Relaxed structures: Cu3SiTe4

In Cu3SiTe4, one Cu atom in 12 (site 2 of 2) was replaced by Li or Co. All runs used one cell of 32 atoms, in which the atoms and the lattice relaxed.

Cu3SiTe4 (I-42m), relaxed in r2SCAN:
{"group": "I-42m", "cell": {"a": 5.879, "c": 11.861}, "sites": [["Cu", "2a", 0, 0, 0], ["Cu", "4d", 0, 0.5, 0.25], ["Si", "2b", 0, 0, 0.5], ["Te", "8i", 0.2499, 0.2499, 0.8737]]}

Li substituting for Cu (site 2 of 2) in Cu3SiTe4 (I-42m), 1 in 12, relaxed in r2SCAN:
{"group": "I-4", "cell": {"a": 8.326, "c": 23.868}, "sites": [["Cu", "2b", 0, 0, 0.5], ["Cu", "2c", 0, 0.5, 0.25], ["Cu", "2d", 0, 0.5, 0.75], ["Cu", "4e", 0, 0, 0.248], ["Cu", "4f", 0, 0.5, 0.5001], ["Cu", "8g", 0.2485, 0.751, 0.6257], ["Li", "2a", 0, 0, 0], ["Si", "8g", 0.2465, 0.2481, 0.6258], ["Te", "8g", 0.0007, 0.2518, 0.1877], ["Te", "8g", 0.0008, 0.2498, 0.438], ["Te", "8g", 0.0011, 0.7526, 0.6897], ["Te", "8g", 0.0028, 0.7434, 0.9349]]}

Li substituting for Cu (site 2 of 2) in Cu3SiTe4 (I-42m), 1 in 12, relaxed in PBEsol:
{"group": "I-4", "cell": {"a": 8.249, "c": 23.699}, "sites": [["Cu", "2b", 0, 0, 0.5], ["Cu", "2c", 0, 0.5, 0.25], ["Cu", "2d", 0, 0.5, 0.75], ["Cu", "4e", 0, 0, 0.2479], ["Cu", "4f", 0, 0.5, 0.5001], ["Cu", "8g", 0.2483, 0.7511, 0.6256], ["Li", "2a", 0, 0, 0], ["Si", "8g", 0.2466, 0.2478, 0.6258], ["Te", "8g", 0.0007, 0.7434, 0.9353], ["Te", "8g", 0.0016, 0.7482, 0.188], ["Te", "8g", 0.0028, 0.2498, 0.4385], ["Te", "8g", 0.0031, 0.7526, 0.6901]]}

Co substituting for Cu (site 2 of 2) in Cu3SiTe4 (I-42m), 1 in 12, spin-polarized, relaxed in r2SCAN:
{"group": "I-4", "cell": {"a": 8.328, "c": 23.714}, "sites": [["Co", "2a", 0, 0, 0], ["Cu", "2b", 0, 0, 0.5], ["Cu", "2c", 0, 0.5, 0.25], ["Cu", "2d", 0, 0.5, 0.75], ["Cu", "4e", 0, 0, 0.2503], ["Cu", "4f", 0, 0.5, 0.0011], ["Cu", "8g", 0.2493, 0.7499, 0.125], ["Si", "8g", 0.2478, 0.7494, 0.3744], ["Te", "8g", 0.0001, 0.2493, 0.438], ["Te", "8g", 0.0002, 0.7495, 0.688], ["Te", "8g", 0.0002, 0.7501, 0.1884], ["Te", "8g", 0.0013, 0.7486, 0.9382]]}

Co substituting for Cu (site 2 of 2) in Cu3SiTe4 (I-42m), 1 in 12, spin-polarized, relaxed in PBEsol:
{"group": "I-4", "cell": {"a": 8.24, "c": 23.493}, "sites": [["Co", "2a", 0, 0, 0], ["Cu", "2b", 0, 0, 0.5], ["Cu", "2c", 0, 0.5, 0.25], ["Cu", "2d", 0, 0.5, 0.75], ["Cu", "4e", 0, 0, 0.2516], ["Cu", "4f", 0, 0.5, 0.0001], ["Cu", "8g", 0.2483, 0.7502, 0.1247], ["Si", "8g", 0.2478, 0.2503, 0.1251], ["Te", "8g", 0.0013, 0.2499, 0.4385], ["Te", "8g", 0.0021, 0.7481, 0.6875], ["Te", "8g", 0.0023, 0.7513, 0.1892], ["Te", "8g", 0.0028, 0.2453, 0.9402]]}
